Relaxed structures: CoNiGe

The outermost plane of Co on both faces of a (10-10) film of CoNiGe was replaced by Ru, Ir or Pt. The film has 18 atoms in its cell. They relaxed, at the in-plane lattice that an earlier step gave it.

A (10-10) film of CoNiGe, about 11 Å thick (on the ordered crystal's own axes), spin-polarized, relaxed in PBEsol (doubtful):
18
Lattice="6.5789 0 0 0 2.7262 0 0 0 22.9274" pbc="T T F"
Ge 6.573 0 6.646
Ni 4.522 1.363 6.589
Co 2.383 0 6.884
Co 5.215 0 8.622
Ni 0.846 1.363 8.569
Ge 3.261 1.363 8.618
Co 2.317 0 10.288
Ge 6.574 0 10.501
Ni 4.494 1.363 10.743
Ni 1.205 1.363 12.185
Ge 3.284 0 12.427
Co 5.606 0 12.64
Co 1.925 0 14.305
Ge 6.55 1.363 14.309
Ni 4.135 1.363 14.359
Co 5.672 0 16.044
Ge 3.283 0 16.281
Ni 1.233 1.363 16.339

A (10-10) film of CoNiGe, about 11 Å thick (on the ordered crystal's own axes), spin-polarized, relaxed in r2SCAN (doubtful):
18
Lattice="6.5789 0 0 0 2.7262 0 0 0 22.9274" pbc="T T F"
Ge 6.528 0 6.556
Ni 4.507 1.363 6.552
Co 2.33 0 6.73
Ni 0.826 1.363 8.535
Ge 3.24 1.363 8.543
Co 5.222 0 8.63
Co 2.367 0 10.217
Ge 0.036 0 10.527
Ni 4.549 1.363 10.75
Ni 1.26 1.363 12.178
Ge 3.325 0 12.4
Co 5.657 0 12.71
Co 1.933 0 14.297
Ni 4.116 1.363 14.393
Ge 6.529 1.363 14.385
Co 5.619 0 16.197
Ge 3.238 0 16.371
Ni 1.218 1.363 16.375

A (10-10) film of CoNiGe, about 11 Å thick (on the ordered crystal's own axes), with Ru for the outermost Co, spin-polarized, relaxed in PBEsol:
18
Lattice="6.5789 0 0 0 2.7262 0 0 0 22.7501" pbc="T T F"
Ni 4.589 1.363 6.397
Ge 0.012 0 6.507
Ru 2.448 0 6.686
Co 5.191 0 8.475
Ni 0.823 1.363 8.48
Ge 3.237 1.363 8.571
Co 2.28 0 10.245
Ge 6.546 0 10.389
Ni 4.48 1.363 10.629
Ni 1.19 1.363 12.121
Ge 3.256 0 12.361
Co 5.57 0 12.505
Ge 6.526 1.363 14.179
Co 1.902 0 14.275
Ni 4.112 1.363 14.27
Ru 5.737 0 16.064
Ge 3.301 0 16.243
Ni 1.3 1.363 16.353

A (10-10) film of CoNiGe, about 11 Å thick (on the ordered crystal's own axes), with Ru for the outermost Co, spin-polarized, relaxed in r2SCAN (doubtful):
18
Lattice="6.5789 0 0 0 2.7262 0 0 0 22.7501" pbc="T T F"
Ni 4.736 1.363 6.184
Ge 0.195 0 6.361
Ru 2.654 0 6.646
Co 5.128 0 8.235
Ni 0.759 1.363 8.432
Ge 3.126 1.363 8.602
Co 2.162 0 10.299
Ge 6.431 0 10.317
Ni 4.414 1.363 10.566
Ni 1.125 1.363 12.184
Ge 3.142 0 12.433
Co 5.452 0 12.452
Ge 6.416 1.363 14.148
Ni 4.049 1.363 14.318
Co 1.838 0 14.515
Ru 5.943 0 16.104
Ge 3.484 0 16.389
Ni 1.446 1.363 16.566

A (10-10) film of CoNiGe, about 11 Å thick (on the ordered crystal's own axes), with Ir for the outermost Co, spin-polarized, relaxed in PBEsol:
18
Lattice="6.5789 0 0 0 2.7262 0 0 0 22.7501" pbc="T T F"
Ni 4.553 1.363 6.381
Ge 6.535 0 6.514
Ir 2.397 0 6.667
Co 5.208 0 8.503
Ni 0.836 1.363 8.484
Ge 3.27 1.363 8.555
Co 2.31 0 10.227
Ge 6.572 0 10.393
Ni 4.502 1.363 10.645
Ni 1.213 1.363 12.105
Ge 3.283 0 12.357
Co 5.6 0 12.523
Co 1.918 0 14.247
Ge 6.559 1.363 14.195
Ni 4.126 1.363 14.266
Ir 5.687 0 16.083
Ge 3.246 0 16.236
Ni 1.264 1.363 16.369

A (10-10) film of CoNiGe, about 11 Å thick (on the ordered crystal's own axes), with Ir for the outermost Co, spin-polarized, relaxed in r2SCAN (doubtful):
18
Lattice="6.5789 0 0 0 2.7262 0 0 0 22.7501" pbc="T T F"
Ni 4.619 1.363 6.273
Ge 0.037 0 6.406
Ir 2.459 0 6.649
Co 5.188 0 8.385
Ni 0.804 1.363 8.458
Ge 3.221 1.363 8.557
Co 2.268 0 10.237
Ge 6.528 0 10.366
Ni 4.481 1.363 10.611
Ni 1.192 1.363 12.139
Ge 3.239 0 12.384
Co 5.558 0 12.513
Ge 6.51 1.363 14.193
Ni 4.093 1.363 14.292
Co 1.898 0 14.365
Ir 5.749 0 16.101
Ge 3.326 0 16.344
Ni 1.33 1.363 16.477

A (10-10) film of CoNiGe, about 11 Å thick (on the ordered crystal's own axes), with Pt for the outermost Co, spin-polarized, relaxed in PBEsol:
18
Lattice="6.5789 0 0 0 2.7262 0 0 0 22.7501" pbc="T T F"
Ni 4.562 1.363 6.443
Pt 2.339 0 6.546
Ge 6.48 0 6.563
Ni 0.833 1.363 8.513
Ge 3.271 1.363 8.506
Co 5.197 0 8.564
Co 2.356 0 10.183
Ge 0.029 0 10.413
Ni 4.537 1.363 10.669
Ni 1.247 1.363 12.081
Ge 3.319 0 12.337
Co 5.646 0 12.568
Co 1.907 0 14.186
Ni 4.123 1.363 14.237
Ge 6.561 1.363 14.244
Ge 3.191 0 16.187
Pt 5.629 0 16.204
Ni 1.273 1.363 16.307

A (10-10) film of CoNiGe, about 11 Å thick (on the ordered crystal's own axes), with Pt for the outermost Co, spin-polarized, relaxed in r2SCAN (doubtful):
18
Lattice="6.5789 0 0 0 2.7262 0 0 0 22.7501" pbc="T T F"
Pt 2.269 0 6.356
Ni 4.53 1.363 6.364
Ge 6.428 0 6.528
Ge 3.179 1.363 8.3
Ni 0.779 1.363 8.497
Co 5.108 0 8.613
Co 2.532 0 10.097
Ge 0.128 0 10.404
Ni 4.651 1.363 10.71
Ni 1.361 1.363 12.04
Ge 3.418 0 12.346
Co 5.821 0 12.654
Co 1.819 0 14.137
Ni 4.069 1.363 14.253
Ge 6.469 1.363 14.45
Ge 3.139 0 16.223
Pt 5.559 0 16.394
Ni 1.241 1.363 16.386
